Relaxed structures: LaCl3

In LaCl3, every Cl atom was replaced by Br or I. Each began in the structure of LaCl3, and the atoms and the lattice relaxed within its symmetry.

LaCl3 (P63/m), relaxed in RPBE (SIESTA):
{"group": "P6_3/m", "cell": {"a": 7.706, "c": 4.472}, "sites": [["Cl", "6h", 0.0875, 0.3919, 0.75], ["La", "2c", "1/3", "2/3", 0.25]]}

LaBr3 (P63/m), relaxed in RPBE (SIESTA):
{"group": "P6_3/m", "cell": {"a": 8.313, "c": 4.556}, "sites": [["Br", "6h", 0.0908, 0.391, 0.75], ["La", "2c", "1/3", "2/3", 0.25]]}

LaBr3 (P63/m), held on the lattice of LaCl3, relaxed in PBEsol (VASP):
{"group": "P6_3/m", "cell": {"a": 7.427, "c": 4.312}, "sites": [["Br", "6h", 0.0844, 0.3675, 0.75], ["La", "2c", "1/3", "2/3", 0.25]]}

LaBr3 (P63/m), held on the lattice of LaCl3, relaxed in PBE (Quantum ESPRESSO):
{"group": "P6_3/m", "cell": {"a": 7.606, "c": 4.378}, "sites": [["Br", "6h", 0.0843, 0.3707, 0.75], ["La", "2c", "1/3", "2/3", 0.25]]}

LaBr3 (P63/m), held on the lattice of LaCl3, relaxed in RPBE (SIESTA):
{"group": "P6_3/m", "cell": {"a": 7.713, "c": 4.466}, "sites": [["Br", "6h", 0.0857, 0.3716, 0.75], ["La", "2c", "1/3", "2/3", 0.25]]}
